Orthorhombic TaVB3 from first principles

The starting structure is a calculated one from the Alexandria database (agm003728978).

The geometry is from r2SCAN (our DFT code, 500 eV cutoff) under symmetry constraints. Values from PBEsol (our DFT code) and the machine-learned potential PET-MAD-S 1.6 follow a separate relaxation.

Computing times, on virtual CPUs of a shared Intel Xeon server
Method | k-points | One run
r2SCAN (our DFT code) | 10×9×9 | 1.7 min on 1 CPU
r2SCAN (VASP) | 10×9×9 | not given
PBEsol (our DFT code) | 10×9×9 | 59 s on 1 CPU
r2SCAN+SOC (our DFT code) | 10×9×9 | 2.1 min on 2 CPUs
OFR2 (VASP) | 10×9×9 | not given
TM (VASP) | 10×9×9 | not given
HSE06 (our DFT code) | 10×9×9 | 72 s on 8 CPUs
PET-MAD-S 1.6 | n/a | under 1 s on 1 CPU
One run is the wall time to compute the 10-atom cell from scratch, at fixed geometry with those k-points, plus any analysis of its bands, orbitals and charges, which differs between methods.

The density of states is a broadened average over interpolated bands, and can be 20% or more from the value at the Fermi level itself.

The crystal is orthorhombic (Cmcm). Its primitive cell in JSON:
{"lattice_angstrom": [[0.0, 0.0, -3.0474], [-3.1923, 0.0, 0.0], [-1.5962, 9.3572, 0.0]], "species": ["B", "B", "B", "B", "B", "B", "V", "V", "Ta", "Ta"], "fractional": [[0.75, 0.6221, 0.7558], [0.25, 0.3779, 0.2442], [0.75, 0.524, 0.9519], [0.25, 0.476, 0.0481], [0.75, 0.3271, 0.3459], [0.25, 0.6729, 0.6541], [0.75, 0.2051, 0.5897], [0.25, 0.7949, 0.4103], [0.75, 0.9274, 0.1452], [0.25, 0.0726, 0.8548]]}

Property | r2SCAN | PBEsol | PET-MAD-S 1.6
Formation energy (eV/atom) | −0.809 | −0.822 | −0.817
Volume per atom (Å³) | 9.10 | 9.01 | 9.08
Bulk modulus (GPa) | n/a | 305 | 254
Density of states at E_F (states/eV per atom) | 0.32 | 0.33 | n/a
Shear modulus (GPa) | n/a | 238 | 225
Debye temperature from elasticity (K) | n/a | 780 | 757

It has no band gap in r2SCAN, and the states at the Fermi level are mainly V d and Ta d. It has none in HSE06 either.

At 0 K, PBEsol finds no imaginary vibration at the zone centre.